Relaxed structures: Ta2O5

In Ta2O5, every Ta atom was replaced by V or Nb. Each began in the structure of Ta2O5, and the atoms and the lattice relaxed within its symmetry.

V2O5 (Pmm2), unstable to distortion according to a learned potential, relaxed in PBEsol:
{"group": "Pmm2", "cell": {"a": 3.544, "b": 6.962, "c": 5.921}, "sites": [["O", "1a", 0, 0, 0.1276], ["O", "1b", 0, 0.5, 0.8649], ["O", "1c", 0.5, 0, 0.4534], ["O", "1d", 0.5, 0.5, 0.5677], ["O", "2g", 0, 0.1621, 0.7153], ["O", "2g", 0, 0.2984, 0.3411], ["O", "2h", 0.5, 0.2649, 0.0268], ["V", "1a", 0, 0, 0.4334], ["V", "1b", 0, 0.5, 0.5137], ["V", "2g", 0, 0.252, 0.9735]]}

Nb2O5 (Pmm2), unstable to distortion according to a learned potential, relaxed in PBEsol:
{"group": "Pmm2", "cell": {"a": 3.809, "b": 7.319, "c": 6.188}, "sites": [["Nb", "1a", 0, 0, 0.4575], ["Nb", "1b", 0, 0.5, 0.5248], ["Nb", "2g", 0, 0.2522, 0.9949], ["O", "1a", 0, 0, 0.1137], ["O", "1b", 0, 0.5, 0.8582], ["O", "1c", 0.5, 0, 0.4265], ["O", "1d", 0.5, 0.5, 0.5617], ["O", "2g", 0, 0.1678, 0.7077], ["O", "2g", 0, 0.2948, 0.3348], ["O", "2h", 0.5, 0.2792, 0.0286]]}

V2O5 (Pmm2), held on the lattice of Ta2O5, relaxed in PBEsol:
{"group": "Pmm2", "cell": {"a": 3.827, "b": 7.306, "c": 6.183}, "sites": [["O", "1a", 0, 0, 0.0758], ["O", "1b", 0, 0.5, 0.9351], ["O", "1c", 0.5, 0, 0.4693], ["O", "1d", 0.5, 0.5, 0.5412], ["O", "2g", 0, 0.175, 0.7072], ["O", "2g", 0, 0.3249, 0.3034], ["O", "2h", 0.5, 0.25, 0.0053], ["V", "1a", 0, 0, 0.5307], ["V", "1b", 0, 0.5, 0.4798], ["V", "2g", 0, 0.25, 0.0052]]}
